Relaxed structures: W

In pure W, one W atom in 32 was replaced by V or Mo. All runs used one cell of 32 atoms, in which the atoms and the lattice relaxed.

V substituting for W in W (Im-3m), 1 in 32, relaxed in PBEsol (Quantum ESPRESSO):
{"group": "Fm-3m", "cell": {"a": 12.59}, "sites": [["V", "4a", 0, 0, 0], ["W", "4b", 0, 0, 0.5], ["W", "8c", 0.25, 0.25, 0.25], ["W", "24d", 0, 0.25, 0.25], ["W", "24e", 0, 0, 0.2493], ["W", "32f", 0.1242, 0.1242, 0.1242], ["W", "32f", 0.125, 0.125, 0.375]]}

Mo substituting for W in W (Im-3m), 1 in 32, relaxed in PBEsol (Quantum ESPRESSO):
{"group": "Fm-3m", "cell": {"a": 12.609}, "sites": [["Mo", "4a", 0, 0, 0], ["W", "4b", 0, 0, 0.5], ["W", "8c", 0.25, 0.25, 0.25], ["W", "24d", 0, 0.25, 0.25], ["W", "24e", 0, 0, 0.25], ["W", "32f", 0.1249, 0.1249, 0.1249], ["W", "32f", 0.125, 0.125, 0.375]]}
